Trigonal Cu2MgHfS4 from first principles

This crystal was built from Cu2ZnSiO4 (P-3m1; itself made from CuGaO2 by substitution) by replacing Zn by Mg, then replacing O by S, then replacing Si by Hf.

We optimised the atoms and lattice with plane-wave PBE, keeping the symmetry. For comparison we relaxed it with the machine-learned potential MACE-MPA-0.

Computing times, on virtual CPUs of a shared Intel Xeon (Granite Rapids) server
Method | k-points | One run
PBE | 12×12×3 | 1.8 min on 1 CPU
r2SCAN | 12×12×3 | 62 s on 1 CPU
MACE-MPA-0 | n/a | under 1 s on 1 CPU
One run is the wall time to compute the 8-atom cell from scratch, at fixed geometry with those k-points, plus any analysis of its bands, orbitals and charges, which differs between methods.

A machine-learned potential finds that this structure, once disturbed, distorts and gains at least 155 meV per atom. The density of states is a broadened average over interpolated bands, and can be 20% or more from the value at the Fermi level itself. The formation energy's elemental references include the S8 molecule.

Property | Method and value
Formation energy (eV/atom) | PBE gives −0.772, MACE-MPA-0 gives −0.790
Volume per atom (Å³) | PBE gives 21.12, MACE-MPA-0 gives 20.96
Density of states at E_F (states/eV per atom) | PBE gives 0.48

It has no band gap in PBE, and the states at the Fermi level are mainly S p and Hf d.

At 0 K, MACE-MPA-0 finds almost no stiffness against one strain.

The crystal is trigonal (P-3m1). Its primitive cell in POSCAR format:
Cu2MgHfS4
1.0
3.7012 0 0
-1.8506 3.2054 0
0 0 14.2424
S Hf Cu Mg
4 1 2 1
Direct
0.3333 0.6667 0.3978
0.6667 0.3333 0.9015
0.3333 0.6667 0.0985
0.6667 0.3333 0.6022
0 0 0.5
0.6667 0.3333 0.7535
0.3333 0.6667 0.2465
0 0 0